Relaxed structures: MgIn3

In MgIn3, one Mg atom in 8 was replaced by Li, Zn or Cd. All runs used one cell of 32 atoms, in which the atoms and the lattice relaxed.

Li substituting for Mg in MgIn3 (Pm-3m), 1 in 8, relaxed in PBE (VASP):
{"group": "Pm-3m", "cell": {"a": 9.31}, "sites": [["In", "12i", 0, 0.2487, 0.2487], ["In", "12j", 0.2492, 0.2492, 0.5], ["Li", "1a", 0, 0, 0], ["Mg", "1b", 0.5, 0.5, 0.5], ["Mg", "3c", 0, 0.5, 0.5], ["Mg", "3d", 0, 0, 0.5]]}

Zn substituting for Mg in MgIn3 (Pm-3m), 1 in 8, relaxed in PBE (VASP):
{"group": "Pm-3m", "cell": {"a": 9.314}, "sites": [["In", "12i", 0, 0.2479, 0.2479], ["In", "12j", 0.2498, 0.2498, 0.5], ["Mg", "1b", 0.5, 0.5, 0.5], ["Mg", "3c", 0, 0.5, 0.5], ["Mg", "3d", 0, 0, 0.5], ["Zn", "1a", 0, 0, 0]]}

Cd substituting for Mg in MgIn3 (Pm-3m), 1 in 8, relaxed in PBE (VASP):
{"group": "Pm-3m", "cell": {"a": 9.34}, "sites": [["Cd", "1a", 0, 0, 0], ["In", "12i", 0, 0.2513, 0.2513], ["In", "12j", 0.2505, 0.2505, 0.5], ["Mg", "1b", 0.5, 0.5, 0.5], ["Mg", "3c", 0, 0.5, 0.5], ["Mg", "3d", 0, 0, 0.5]]}
